Relaxed structures: Ti2Nb2CrN5

The Ti and Nb atoms of Ti2Nb2CrN5 were arranged in different patterns on the sites that they share. All patterns used one cell of 20 atoms with 8 of these sites, and the atoms and the lattice relaxed.

Ti2Nb2CrN5 (R-3m), R-3m order with 29% unlike pairs, spin-polarized, relaxed in PBEsol:
{"group": "R-3m", "cell": {"a": 3.007, "c": 36.772}, "sites": [["Cr", "3b", 0, 0, 0.5], ["N", "3a", 0, 0, 0], ["N", "6c", 0, 0, 0.1968], ["N", "6c", 0, 0, 0.4059], ["Nb", "6c", 0, 0, 0.2968], ["Ti", "6c", 0, 0, 0.1043]]}

Ti2Nb2CrN5 (R-3m), R-3m order with 29% unlike pairs, spin-polarized, relaxed in r2SCAN:
{"group": "R-3m", "cell": {"a": 3.025, "c": 37.395}, "sites": [["Cr", "3b", 0, 0, 0.5], ["N", "3a", 0, 0, 0], ["N", "6c", 0, 0, 0.1976], ["N", "6c", 0, 0, 0.4057], ["Nb", "6c", 0, 0, 0.2964], ["Ti", "6c", 0, 0, 0.1023]]}

Ti2Nb2CrN5 (R-3m), R-3m order with 43% unlike pairs, spin-polarized, unstable to distortion according to a learned potential, relaxed in r2SCAN (doubtful):
{"group": "R-3m", "cell": {"a": 3.028, "c": 74.668}, "sites": [["Cr", "3a", 0, 0, 0], ["Cr", "3b", 0, 0, 0.5], ["N", "6c", 0, 0, 0.0471], ["N", "6c", 0, 0, 0.1513], ["N", "6c", 0, 0, 0.2499], ["N", "6c", 0, 0, 0.3488], ["N", "6c", 0, 0, 0.4484], ["Nb", "6c", 0, 0, 0.2007], ["Nb", "6c", 0, 0, 0.3984], ["Ti", "6c", 0, 0, 0.1001], ["Ti", "6c", 0, 0, 0.3012]]}

Ti2Nb2CrN5 (R3m), spin-polarized, unstable to distortion according to a learned potential, relaxed in r2SCAN:
{"group": "R3m", "cell": {"a": 3.019, "c": 75.151}, "sites": [["Cr", "3a", 0, 0, 0.2475], ["Cr", "3a", 0, 0, 0.751], ["N", "3a", 0, 0, 0.0013], ["N", "3a", 0, 0, 0.0997], ["N", "3a", 0, 0, 0.2], ["N", "3a", 0, 0, 0.2988], ["N", "3a", 0, 0, 0.4025], ["N", "3a", 0, 0, 0.5008], ["N", "3a", 0, 0, 0.5962], ["N", "3a", 0, 0, 0.6995], ["N", "3a", 0, 0, 0.8024], ["N", "3a", 0, 0, 0.8989], ["Nb", "3a", 0, 0, 0.0506], ["Nb", "3a", 0, 0, 0.4516], ["Nb", "3a", 0, 0, 0.65], ["Nb", "3a", 0, 0, 0.9478], ["Ti", "3a", 0, 0, 0.1509], ["Ti", "3a", 0, 0, 0.3508], ["Ti", "3a", 0, 0, 0.549], ["Ti", "3a", 0, 0, 0.8506]]}

Ti2Nb2CrN5 (R-3m), R-3m order with 14% unlike pairs, spin-polarized, unstable to distortion according to a learned potential, relaxed in PBEsol:
{"group": "R-3m", "cell": {"a": 3.009, "c": 73.437}, "sites": [["Cr", "3a", 0, 0, 0], ["Cr", "3b", 0, 0, 0.5], ["N", "6c", 0, 0, 0.0474], ["N", "6c", 0, 0, 0.1519], ["N", "6c", 0, 0, 0.2533], ["N", "6c", 0, 0, 0.3483], ["N", "6c", 0, 0, 0.4494], ["Nb", "6c", 0, 0, 0.0979], ["Nb", "6c", 0, 0, 0.1994], ["Ti", "6c", 0, 0, 0.3024], ["Ti", "6c", 0, 0, 0.3974]]}

Ti2Nb2CrN5 (R-3m), R-3m order with 14% unlike pairs, spin-polarized, unstable to distortion according to a learned potential, relaxed in r2SCAN:
{"group": "R-3m", "cell": {"a": 3.016, "c": 75.218}, "sites": [["Cr", "3a", 0, 0, 0], ["Cr", "3b", 0, 0, 0.5], ["N", "6c", 0, 0, 0.0512], ["N", "6c", 0, 0, 0.1514], ["N", "6c", 0, 0, 0.2464], ["N", "6c", 0, 0, 0.3486], ["N", "6c", 0, 0, 0.4524], ["Nb", "6c", 0, 0, 0.2997], ["Nb", "6c", 0, 0, 0.4025], ["Ti", "6c", 0, 0, 0.1028], ["Ti", "6c", 0, 0, 0.1983]]}
